Relaxed structures: InSb

In InSb, one In atom in 18 was replaced by Se, Mo or Au. All runs used one cell of 36 atoms, in which the atoms and the lattice relaxed.

Se substituting for In in InSb (P3m1), 1 in 18, spin-polarized, relaxed in r2SCAN (VASP):
{"group": "R3m", "cell": {"a": 13.927, "c": 22.811}, "sites": [["In", "3a", 0, 0, 0.2216], ["In", "3a", 0, 0, 0.5561], ["In", "9b", 0.2203, 0.4407, 0.7209], ["In", "9b", 0.2215, 0.1107, 0.3886], ["In", "9b", 0.2222, 0.4444, 0.3886], ["In", "18c", 0.0006, 0.3326, 0.2218], ["Sb", "3a", 0, 0, 0.0166], ["Sb", "3a", 0, 0, 0.3464], ["Sb", "3a", 0, 0, 0.6808], ["Sb", "9b", 0.2205, 0.4411, 0.5137], ["Sb", "9b", 0.2212, 0.1106, 0.5134], ["Sb", "9b", 0.2216, 0.1108, 0.1794], ["Sb", "18c", 0.0004, 0.3324, 0.3466], ["Se", "3a", 0, 0, 0.8965]]}

Se substituting for In in InSb (P3m1), 1 in 18, spin-polarized, relaxed in PBEsol (VASP):
{"group": "R3m", "cell": {"a": 13.847, "c": 22.649}, "sites": [["In", "3a", 0, 0, 0.2219], ["In", "3a", 0, 0, 0.5567], ["In", "9b", 0.2212, 0.4423, 0.7204], ["In", "9b", 0.2214, 0.1107, 0.3889], ["In", "9b", 0.2221, 0.4442, 0.3888], ["In", "18c", 0.0006, 0.3319, 0.2222], ["Sb", "3a", 0, 0, 0.0141], ["Sb", "3a", 0, 0, 0.3468], ["Sb", "3a", 0, 0, 0.6814], ["Sb", "9b", 0.2206, 0.4411, 0.5141], ["Sb", "9b", 0.221, 0.1105, 0.5138], ["Sb", "9b", 0.2211, 0.1105, 0.1792], ["Sb", "18c", 0.0003, 0.3323, 0.3471], ["Se", "3a", 0, 0, 0.8905]]}

Mo substituting for In in InSb (P3m1), 1 in 18, spin-polarized, relaxed in r2SCAN (VASP):
{"group": "R3m", "cell": {"a": 13.877, "c": 22.756}, "sites": [["In", "3a", 0, 0, 0.2223], ["In", "3a", 0, 0, 0.5564], ["In", "9b", 0.2203, 0.1102, 0.0534], ["In", "9b", 0.2214, 0.1107, 0.7242], ["In", "9b", 0.2219, 0.111, 0.3888], ["In", "18c", 0.0002, 0.3323, 0.2223], ["Mo", "3a", 0, 0, 0.8853], ["Sb", "3a", 0, 0, 0.0045], ["Sb", "3a", 0, 0, 0.3469], ["Sb", "3a", 0, 0, 0.6812], ["Sb", "9b", 0.2157, 0.1078, 0.8504], ["Sb", "9b", 0.2213, 0.1106, 0.1789], ["Sb", "9b", 0.2214, 0.1107, 0.5136], ["Sb", "18c", 0.0001, 0.3342, 0.014]]}

Mo substituting for In in InSb (P3m1), 1 in 18, spin-polarized, relaxed in PBEsol (VASP) (doubtful):
{"group": "R3m", "cell": {"a": 13.781, "c": 22.634}, "sites": [["In", "3a", 0, 0, 0.223], ["In", "3a", 0, 0, 0.5561], ["In", "9b", 0.2196, 0.1098, 0.0534], ["In", "9b", 0.2207, 0.1103, 0.7246], ["In", "9b", 0.2221, 0.4441, 0.0551], ["In", "18c", 0.0012, 0.3343, 0.889], ["Mo", "3a", 0, 0, 0.8858], ["Sb", "3a", 0, 0, 0.0026], ["Sb", "3a", 0, 0, 0.3473], ["Sb", "3a", 0, 0, 0.6807], ["Sb", "9b", 0.2109, 0.1055, 0.8509], ["Sb", "9b", 0.221, 0.1105, 0.1787], ["Sb", "9b", 0.2215, 0.1108, 0.5133], ["Sb", "18c", 0.0011, 0.3337, 0.3474]]}

Au substituting for In in InSb (P3m1), 1 in 18, relaxed in r2SCAN (VASP):
{"group": "R3m", "cell": {"a": 13.779, "c": 22.858}, "sites": [["Au", "3a", 0, 0, 0.8908], ["In", "3a", 0, 0, 0.223], ["In", "3a", 0, 0, 0.5551], ["In", "9b", 0.2177, 0.1088, 0.0562], ["In", "9b", 0.2217, 0.4434, 0.055], ["In", "9b", 0.2221, 0.111, 0.7236], ["In", "18c", 0.004, 0.3358, 0.5554], ["Sb", "3a", 0, 0, 0.0076], ["Sb", "3a", 0, 0, 0.347], ["Sb", "3a", 0, 0, 0.6795], ["Sb", "9b", 0.2095, 0.1048, 0.8475], ["Sb", "9b", 0.2218, 0.4437, 0.8472], ["Sb", "9b", 0.222, 0.444, 0.1796], ["Sb", "18c", 0.0014, 0.3335, 0.6799]]}

Au substituting for In in InSb (P3m1), 1 in 18, relaxed in PBEsol (VASP):
{"group": "R3m", "cell": {"a": 13.7, "c": 22.715}, "sites": [["Au", "3a", 0, 0, 0.8906], ["In", "3a", 0, 0, 0.2232], ["In", "3a", 0, 0, 0.5552], ["In", "9b", 0.2173, 0.1087, 0.0564], ["In", "9b", 0.2216, 0.4432, 0.0549], ["In", "9b", 0.2222, 0.4443, 0.3903], ["In", "18c", 0.0042, 0.3357, 0.5553], ["Sb", "3a", 0, 0, 0.0071], ["Sb", "3a", 0, 0, 0.3472], ["Sb", "3a", 0, 0, 0.6796], ["Sb", "9b", 0.209, 0.1045, 0.8475], ["Sb", "9b", 0.2218, 0.4436, 0.8474], ["Sb", "9b", 0.222, 0.444, 0.1795], ["Sb", "18c", 0.0016, 0.3336, 0.6799]]}
